Relaxed structures: In2PSb

One point defect at a time was put into In2PSb: In vacancy (site 2 of 4); Sb-on-In antisite (site 2 of 4); In-on-Sb antisite (site 1 of 2). The perfect cell has 32 atoms. Its lattice was held, and the atoms relaxed.

In2PSb (P1), relaxed in r2SCAN:
32
Lattice="-7.2828 -6.6043 0.0019 -5.9448 2.2014 -7.5157 1.338 -8.8058 -7.5176" pbc="T T T"
In -4.606 -6.604 -15.031
Sb -11.104 -11.007 -13.497
In -8.311 -11.008 -13.148
Sb -7.753 -8.806 -11.521
In -5.006 -8.806 -10.936
In -5.006 -4.403 -10.936
P -4.473 -11.007 -9.637
P -4.473 -6.604 -9.637
P -4.473 -2.201 -9.637
In -9.239 -8.806 -9.11
In -1.956 -6.605 -9.111
In -9.239 -4.403 -9.11
P -8.495 -11.007 -7.912
P -1.212 -8.806 -7.914
P -8.495 -6.604 -7.912
P -8.495 -2.202 -7.912
In -5.944 -11.007 -7.513
In -5.944 -6.604 -7.513
In -5.944 -2.201 -7.513
Sb -5.16 -8.805 -5.981
Sb -5.16 -4.402 -5.981
Sb -5.16 0.001 -5.981
In -2.366 -8.806 -5.632
In -9.649 -6.605 -5.63
In -2.366 -4.403 -5.632
Sb -1.808 -6.604 -4.005
Sb -9.091 -4.403 -4.003
Sb -1.808 -2.202 -4.005
In -6.344 -8.806 -3.418
In -6.344 -4.403 -3.418
P -5.811 -6.604 -2.119
In -3.294 -2.202 -1.594

In2PSb (P1), relaxed in PBEsol:
32
Lattice="-7.2467 -6.5642 0.0013 -5.9159 2.1881 -7.4829 1.3308 -8.7523 -7.4843" pbc="T T T"
Sb -11.047 -10.939 -13.432
In -8.267 -10.941 -13.099
Sb -7.717 -8.753 -11.465
In -4.981 -8.753 -10.884
In -4.981 -4.376 -10.884
P -4.454 -10.94 -9.593
P -4.454 -6.564 -9.593
P -4.454 -2.188 -9.593
In -9.199 -8.753 -9.067
In -1.952 -6.565 -9.068
In -9.199 -4.377 -9.067
P -8.45 -10.941 -7.882
P -1.203 -8.752 -7.884
P -8.45 -6.564 -7.882
P -8.45 -2.188 -7.882
In -5.918 -10.939 -7.487
In -5.918 -6.563 -7.487
In -5.918 -2.187 -7.487
Sb -5.131 -8.751 -5.949
Sb -5.131 -4.375 -5.949
Sb -5.131 0.001 -5.949
In -2.351 -8.753 -5.616
In -9.598 -6.565 -5.615
In -2.351 -4.377 -5.616
Sb -1.801 -6.565 -3.982
Sb -9.048 -4.376 -3.981
Sb -1.801 -2.188 -3.982
In -6.312 -8.753 -3.399
In -6.312 -4.376 -3.399
P -5.785 -6.564 -2.108
In -3.283 -2.189 -1.584
In -0.002 0.001 -0.004

In2PSb (P1), relaxed in r2SCAN+D3(BJ)-ATM:
32
Lattice="-7.2538 -6.5776 0.0024 -5.9207 2.1925 -7.4843 1.3331 -8.7701 -7.4867" pbc="T T T"
Sb -11.059 -10.962 -13.44
In -8.276 -10.963 -13.093
Sb -7.721 -8.77 -11.471
In -4.984 -8.77 -10.89
In -4.984 -4.385 -10.89
P -4.455 -10.963 -9.597
P -4.455 -6.578 -9.597
P -4.455 -2.192 -9.597
In -9.202 -8.771 -9.071
In -1.948 -6.578 -9.073
In -9.202 -4.385 -9.071
P -8.461 -10.963 -7.881
P -1.208 -8.77 -7.883
P -8.461 -6.578 -7.881
P -8.461 -2.193 -7.881
In -5.921 -10.962 -7.483
In 1.332 -8.77 -7.485
In -5.921 -6.577 -7.483
In -5.921 -2.192 -7.483
Sb -5.139 -8.769 -5.956
Sb -5.139 -4.384 -5.956
Sb -5.139 0.001 -5.956
In -2.355 -8.771 -5.609
In -9.609 -6.578 -5.607
In -2.355 -4.386 -5.609
Sb -1.8 -6.578 -3.987
Sb -9.054 -4.385 -3.984
Sb -1.8 -2.193 -3.987
In -6.317 -8.77 -3.403
In -6.317 -4.385 -3.403
P -5.788 -6.578 -2.11
In -3.282 -2.193 -1.586

A neutral In vacancy (site 2 of 4) in In2PSb (P1), 32-atom cell, relaxed in r2SCAN:
31
Lattice="-7.2828 -6.6043 0.0019 -5.9448 2.2014 -7.5157 1.338 -8.8058 -7.5176" pbc="T T T"
Sb -11.133 -10.977 -13.475
In -8.33 -11.012 -13.101
Sb -7.758 -8.67 -11.551
In -5.003 -8.792 -10.912
In -5.095 -4.334 -10.916
P -4.473 -11.024 -9.645
P -4.491 -6.564 -9.649
P -4.442 -2.201 -9.579
In -9.183 -8.866 -9.093
In -1.939 -6.507 -9.111
In -9.251 -4.384 -9.126
P -1.225 -8.78 -7.953
P -8.46 -6.602 -7.948
P -8.582 -10.998 -7.781
P -8.487 -2.235 -7.843
In -6.031 -11.005 -7.558
In -5.945 -15.392 -7.518
In -5.906 -6.503 -7.459
In -5.907 -2.34 -7.429
Sb -5.199 -8.794 -5.97
Sb -5.175 -0.034 -5.978
Sb -4.745 -4.431 -5.909
In -2.405 -8.562 -5.666
In -9.662 -6.823 -5.675
Sb -1.909 -6.066 -4.098
Sb -1.898 -2.743 -4.118
Sb -9.06 -4.533 -4.036
In -6.277 -4.414 -3.506
In -6.429 -8.872 -3.394
P -5.846 -6.629 -2.141
In -3.258 -2.251 -1.606

A neutral In vacancy (site 2 of 4) in In2PSb (P1), 32-atom cell, relaxed in PBEsol:
31
Lattice="-7.2467 -6.5642 0.0013 -5.9159 2.1881 -7.4829 1.3308 -8.7523 -7.4843" pbc="T T T"
Sb -11.075 -10.9 -13.422
In -8.28 -10.941 -13.06
Sb -7.726 -8.633 -11.474
In -4.975 -8.739 -10.854
In -5.089 -4.305 -10.881
P -4.454 -10.955 -9.594
P -4.465 -6.505 -9.606
P -4.441 -2.184 -9.541
In -9.197 -4.377 -9.128
In -9.149 -8.81 -9.019
In -1.925 -6.452 -9.047
P -1.224 -8.734 -7.922
P -8.414 -6.55 -7.889
P -8.434 -2.236 -7.83
P -8.583 -10.924 -7.657
In -5.921 -15.298 -7.501
In -6.03 -10.931 -7.542
In -5.859 -6.447 -7.428
In -5.873 -2.377 -7.386
Sb -5.155 -0.044 -5.954
Sb -5.163 -8.737 -5.938
Sb -4.567 -4.401 -5.83
In -2.373 -8.534 -5.625
In -9.613 -6.752 -5.622
Sb -1.958 -2.735 -4.173
Sb -1.918 -6.051 -4.138
Sb -9.016 -4.475 -3.994
In -6.232 -4.381 -3.515
In -6.446 -8.816 -3.397
P -5.824 -6.592 -2.15
In -3.233 -2.236 -1.625

A neutral In vacancy (site 2 of 4) in In2PSb (P1), 32-atom cell, relaxed in r2SCAN+D3(BJ)-ATM:
31
Lattice="-7.2538 -6.5776 0.0024 -5.9207 2.1925 -7.4843 1.3331 -8.7701 -7.4867" pbc="T T T"
Sb -11.086 -10.932 -13.417
In -8.292 -10.965 -13.047
Sb -7.726 -8.632 -11.499
In -4.98 -8.756 -10.864
In -5.079 -4.315 -10.873
P -4.455 -10.978 -9.601
P -4.472 -6.532 -9.61
P -4.425 -2.191 -9.538
In -1.928 -6.474 -9.072
In -9.213 -4.37 -9.098
In -9.144 -8.834 -9.047
P -1.221 -8.746 -7.925
P -8.423 -6.573 -7.915
P -8.452 -2.229 -7.815
P -8.559 -10.954 -7.721
In -5.923 -15.33 -7.487
In -6.013 -10.96 -7.527
In -5.877 -6.476 -7.427
In -5.884 -2.34 -7.394
Sb -5.154 -0.036 -5.953
Sb -5.176 -8.759 -5.942
Sb -4.704 -4.415 -5.874
In -2.392 -8.526 -5.642
In -9.622 -6.796 -5.65
Sb -1.905 -6.037 -4.097
Sb -1.902 -2.741 -4.118
Sb -9.022 -4.512 -4.019
In -6.25 -4.394 -3.493
In -6.415 -8.835 -3.381
P -5.825 -6.603 -2.134
In -3.241 -2.242 -1.605

A neutral Sb-on-In antisite (site 2 of 4) in In2PSb (P1), 32-atom cell, relaxed in r2SCAN:
32
Lattice="-7.2828 -6.6043 0.0019 -5.9448 2.2014 -7.5157 1.338 -8.8058 -7.5176" pbc="T T T"
In -4.617 -6.607 -15.014
Sb -11.111 -11 -13.501
In -8.315 -11.004 -13.121
Sb -7.735 -8.762 -11.563
In -4.997 -8.797 -10.934
In -4.994 -4.389 -10.937
P -4.454 -10.991 -9.641
P -4.479 -6.593 -9.647
P -4.472 -2.209 -9.627
In -9.225 -8.788 -9.181
In -1.954 -6.63 -9.185
In -9.271 -4.404 -9.026
P -8.417 -11.014 -8.126
P -1.215 -8.78 -7.913
P -8.494 -6.631 -7.915
P -8.495 -2.202 -7.881
In -5.926 -11.008 -7.542
In -5.946 -6.625 -7.533
In -5.942 -2.183 -7.509
Sb -5.179 -8.81 -5.983
Sb -5.264 -4.413 -5.95
Sb -5.153 0.002 -5.973
In -2.387 -8.761 -5.651
Sb -2.356 -4.401 -5.685
In -9.642 -6.648 -5.641
Sb -9.064 -4.436 -4.037
Sb -1.831 -6.624 -3.91
Sb -1.808 -2.181 -3.91
In -6.317 -8.821 -3.403
In -6.339 -4.406 -3.344
P -5.821 -6.62 -2.095
In -3.31 -2.2 -1.52

A neutral Sb-on-In antisite (site 2 of 4) in In2PSb (P1), 32-atom cell, relaxed in PBEsol:
32
Lattice="-7.2467 -6.5642 0.0013 -5.9159 2.1881 -7.4829 1.3308 -8.7523 -7.4843" pbc="T T T"
In -4.595 -6.571 -14.954
Sb -11.044 -10.94 -13.45
In -8.26 -10.936 -13.072
Sb -7.708 -8.714 -11.501
In -4.979 -8.743 -10.884
In -4.962 -4.359 -10.902
P -4.45 -10.921 -9.591
P -4.455 -6.55 -9.618
P -4.454 -2.195 -9.593
In -9.189 -8.732 -9.124
In -1.945 -6.591 -9.136
In -9.224 -4.372 -8.993
P -8.421 -10.952 -8.019
P -1.204 -8.736 -7.892
P -8.44 -6.583 -7.893
P -8.443 -2.192 -7.854
In -5.913 -10.947 -7.496
In -5.906 -6.588 -7.511
In -5.905 -2.165 -7.482
Sb -5.158 -8.759 -5.957
Sb -5.223 -4.386 -5.928
Sb -5.126 0.004 -5.944
In -2.374 -8.725 -5.644
In -9.59 -6.587 -5.635
Sb -2.342 -4.368 -5.628
Sb -9.007 -4.402 -4.02
Sb -1.82 -6.602 -3.911
Sb -1.813 -2.145 -3.898
In -6.291 -8.764 -3.39
In -6.296 -4.379 -3.324
P -5.791 -6.583 -2.09
In -3.308 -2.197 -1.507

A neutral Sb-on-In antisite (site 2 of 4) in In2PSb (P1), 32-atom cell, relaxed in r2SCAN+D3(BJ)-ATM:
32
Lattice="-7.2538 -6.5776 0.0024 -5.9207 2.1925 -7.4843 1.3331 -8.7701 -7.4867" pbc="T T T"
In -4.601 -6.58 -14.952
Sb -11.068 -10.954 -13.444
In -8.281 -10.961 -13.064
Sb -7.703 -8.724 -11.517
In -4.976 -8.762 -10.888
In -4.976 -4.371 -10.892
P -4.435 -10.946 -9.601
P -4.461 -6.566 -9.609
P -4.454 -2.2 -9.587
In -1.946 -6.604 -9.153
In -9.189 -8.749 -9.147
In -9.237 -4.388 -8.982
P -8.382 -10.968 -8.108
P -1.212 -8.742 -7.881
P -8.458 -6.606 -7.882
P -8.461 -2.194 -7.847
In -5.906 -10.963 -7.512
In -5.92 -6.597 -7.501
In -5.918 -2.175 -7.477
Sb -5.16 -8.775 -5.957
Sb -5.233 -4.394 -5.924
Sb -5.132 0.002 -5.948
Sb -2.337 -4.384 -5.667
In -2.377 -8.718 -5.627
In -9.602 -6.628 -5.616
Sb -9.023 -4.422 -4.023
Sb -1.828 -6.594 -3.887
Sb -1.804 -2.177 -3.888
In -6.293 -8.785 -3.388
In -6.308 -4.388 -3.329
P -5.8 -6.594 -2.085
In -3.298 -2.191 -1.506

A neutral In-on-Sb antisite (site 1 of 2) in In2PSb (P1), 32-atom cell, relaxed in r2SCAN:
32
Lattice="-7.2828 -6.6043 0.0019 -5.9448 2.2014 -7.5157 1.338 -8.8058 -7.5176" pbc="T T T"
Sb -11.101 -11.003 -13.532
In -8.316 -11.026 -13.135
Sb -7.774 -8.79 -11.538
In -4.946 -4.422 -10.977
In -5.019 -8.834 -10.938
P -4.431 -6.61 -9.672
P -4.443 -2.217 -9.695
P -4.482 -10.977 -9.587
In -9.226 -8.835 -9.108
In -1.917 -6.602 -9.083
In -9.297 -4.399 -9.136
P -8.415 -10.995 -7.915
P -1.204 -8.818 -7.883
P -8.578 -6.595 -7.929
P -8.566 -2.207 -7.936
In -6.047 -6.362 -7.692
In -6.037 -2.448 -7.691
In -5.896 -10.877 -7.467
In -5.947 2.085 -7.45
Sb -5.169 -8.529 -5.976
Sb -5.173 -0.265 -5.989
In -5.046 -4.408 -5.789
In -2.333 -4.422 -5.666
In -2.376 -8.749 -5.61
In -9.658 -6.647 -5.6
Sb -1.752 -6.581 -3.969
Sb -9.112 -4.422 -3.99
Sb -1.764 -2.241 -3.993
In -6.327 -8.761 -3.395
In -6.354 -4.392 -3.371
P -5.86 -6.605 -2.054
In -3.297 -2.177 -1.615

A neutral In-on-Sb antisite (site 1 of 2) in In2PSb (P1), 32-atom cell, relaxed in PBEsol:
32
Lattice="-7.2467 -6.5642 0.0013 -5.9159 2.1881 -7.4829 1.3308 -8.7523 -7.4843" pbc="T T T"
Sb -11.05 -10.934 -13.48
In -8.274 -10.955 -13.089
Sb -7.737 -8.738 -11.489
In -4.993 -8.775 -10.892
In -4.913 -4.394 -10.928
P -4.42 -2.203 -9.654
P -4.4 -6.57 -9.633
P -4.466 -10.907 -9.542
In -9.181 -8.776 -9.07
In -9.249 -4.372 -9.091
In -1.903 -6.566 -9.039
P -8.388 -10.928 -7.883
P -1.195 -8.767 -7.853
P -8.53 -6.554 -7.9
P -8.519 -2.191 -7.908
In -6.01 -6.302 -7.66
In -6.003 -2.453 -7.655
In -5.88 -10.803 -7.429
In -5.916 2.066 -7.418
Sb -5.147 -8.466 -5.954
Sb -5.148 -0.271 -5.967
In -5.034 -4.38 -5.744
In -2.367 -8.699 -5.592
In -9.61 -6.61 -5.588
In -2.316 -4.402 -5.632
Sb -9.07 -4.395 -3.982
Sb -1.761 -2.227 -3.977
Sb -1.743 -6.547 -3.947
In -6.294 -8.714 -3.383
In -6.338 -4.362 -3.323
P -5.83 -6.568 -2.05
In -3.281 -2.164 -1.606

A neutral In-on-Sb antisite (site 1 of 2) in In2PSb (P1), 32-atom cell, relaxed in r2SCAN+D3(BJ)-ATM:
32
Lattice="-7.2538 -6.5776 0.0024 -5.9207 2.1925 -7.4843 1.3331 -8.7701 -7.4867" pbc="T T T"
Sb -11.056 -10.958 -13.482
In -8.28 -10.981 -13.081
Sb -7.744 -8.752 -11.491
In -4.998 -8.797 -10.894
In -4.918 -4.404 -10.934
P -4.423 -2.208 -9.655
P -4.411 -6.584 -9.632
P -4.465 -10.932 -9.546
In -9.187 -8.798 -9.07
In -9.264 -4.379 -9.1
In -1.908 -6.576 -9.042
P -8.376 -10.95 -7.886
P -1.2 -8.784 -7.851
P -8.546 -6.566 -7.899
P -8.531 -2.198 -7.904
In -6.024 -6.318 -7.664
In -6.012 -2.457 -7.661
In -5.869 -10.824 -7.431
In -5.925 2.069 -7.413
Sb -5.152 -8.479 -5.952
Sb -5.155 -0.277 -5.967
In -5.02 -4.393 -5.754
In -2.37 -8.711 -5.588
In -9.621 -6.623 -5.578
In -2.317 -4.407 -5.645
Sb -9.081 -4.406 -3.973
Sb -1.756 -2.234 -3.976
Sb -1.741 -6.555 -3.948
In -6.3 -8.725 -3.38
In -6.336 -4.373 -3.352
P -5.842 -6.578 -2.043
In -3.284 -2.169 -1.61
